KRbLi2I4 (Amm2)

KRbLi2I4 was modelled from RbLiCl2 (Cmcm) by replacing Cl by I, then replacing 50% of the Rb by K in an ordered pattern.

Structure relaxed by r2SCAN in our DFT code. Relaxed separately: PBEsol (our DFT code) and the machine-learned potential PET-MAD-S 1.6.

Computing times, on virtual CPUs of a shared AMD EPYC server
Method | k-points | One run
r2SCAN (our DFT code) | 5×5×3 | 68 s on 1 CPU
PBEsol (our DFT code) | 5×5×3 | 27 s on 1 CPU
rSCAN (GPAW) | 5×5×3 | not given
TASK (GPAW) | 5×5×3 | not given
HSE06 (VASP) | 3×3×2 | not given
DD-r2SCANH (VASP) | 3×3×2 | not given
PET-MAD-S 1.6 | n/a | under 1 s on 1 CPU
One run is the wall time to compute the 8-atom cell from scratch, at fixed geometry with those k-points, plus any analysis of its bands, orbitals and charges, which differs between methods. One run of DD-r2SCANH (VASP) leaves out the run for its permittivity.

Spin-orbit coupling is left out of the properties listed below, though the crystal holds I. The formation energy's elemental references include the I2 molecule.

data_KRbLi2I4
_symmetry_space_group_name_H-M 'Amm2'
_symmetry_Int_Tables_number 38
_cell_length_a 8.353
_cell_length_b 4.687
_cell_length_c 15.938
_cell_angle_alpha 90
_cell_angle_beta 90
_cell_angle_gamma 90
loop_
_atom_site_label
_atom_site_fract_x
_atom_site_fract_y
_atom_site_fract_z
Li1 0 0 0.1147
Li2 0.5 0 0.8867
I1 0.2454 0 0.9972
I2 0 0 0.7088
I3 0.5 0 0.2957
K1 0 0 0.38
Rb1 0.5 0 0.6196

At 0 K, r2SCAN finds a vibration that is very soft or unstable.

Property | Method and value
Band gap (eV) | r2SCAN gives 4.50, PBEsol gives 3.76
Formation energy (eV/atom) | r2SCAN gives −1.664, PBEsol gives −1.496, PET-MAD-S 1.6 gives −1.673
Volume per atom (Å³) | r2SCAN gives 39.00, PBEsol gives 37.39, PET-MAD-S 1.6 gives 38.59
Harmonic-mean electron mass (m_e) | r2SCAN gives 0.342, PBEsol gives 0.319

In r2SCAN the gap is direct; the valence edge is mainly I p; the conduction edge is mainly Rb s, K s and I s. TASK in the program GPAW disagrees on the band gap, giving 6.90 eV. The hybrid DD-r2SCANH in the program VASP disagrees on the band gap, giving 6.34 eV.